Hexagonal KAgBa2Sb2 from first principles

KAgBa2Sb2 was derived from KBaSb (P63/mmc) by making a 2 + 2 superlattice of K and Cs (0001) planes (on the ordered crystal's own axes), then replacing Cs by Ag.

r2SCAN: meta-GGA DFT (our DFT code), gave the structure
HSE06: hybrid DFT (VASP), at the r2SCAN geometry
PBEsol: plane-wave DFT (our DFT code), relaxed for itself
SevenNet-l3i5: machine-learned potential, relaxed for itself

Computing times, on virtual CPUs of a shared AMD EPYC server
Method | k-points | One run
r2SCAN (our DFT code) | 6×6×2 | 96 s on 1 CPU
r2SCAN (VASP) | 6×6×2 | not given
PBEsol (our DFT code) | 6×6×2 | 45 s on 1 CPU
r2SCAN+SOC (our DFT code) | 6×6×2 | 3.4 min on 2 CPUs
mTASK (VASP) | 6×6×2 | not given
HSE06 (VASP) | 6×6×2 | not given
SevenNet-l3i5 | n/a | under 1 s on 1 CPU
One run is the wall time to compute the 12-atom cell from scratch, at fixed geometry with those k-points, plus any analysis of its bands, orbitals and charges, which differs between methods. HSE06 (VASP) takes its exact exchange from every second k-point along each axis.

A machine-learned potential finds that this structure, once disturbed, distorts and gains at least 100 meV per atom. HSE06 tends to make a metal's bands too wide and its moments too large, so a GGA is often nearer to measurement. The density of states is a broadened average over interpolated bands, and can be 20% or more from the value at the Fermi level itself.

Property | Method and value
Formation energy (eV/atom) | r2SCAN gives −0.739, PBEsol gives −0.578, SevenNet-l3i5 gives −0.612
Volume per atom (Å³) | r2SCAN gives 36.21, PBEsol gives 34.25, SevenNet-l3i5 gives 37.12
Density of states within 0.4 eV of E_F (states/eV per atom) | r2SCAN gives 0.22, HSE06 gives 0.13, PBEsol gives 0.27

It has no band gap in r2SCAN, and the states at the Fermi level are mainly Sb p. It has none in HSE06 either.

At 0 K, PBEsol finds a vibration that is very soft or unstable.

Hexagonal, P-6m2 (No. 187), with a = 5.913 Å, c = 14.348 Å
Ag 2g (0, 0, 0.0966)
K 2g (0, 0, 0.3605)
Sb 2h (1/3, 2/3, 0.2446), 1e (2/3, 1/3, 0), 1f (2/3, 1/3, 1/2)
Ba 1c (1/3, 2/3, 0), 1d (1/3, 2/3, 1/2), 2i (2/3, 1/3, 0.2402)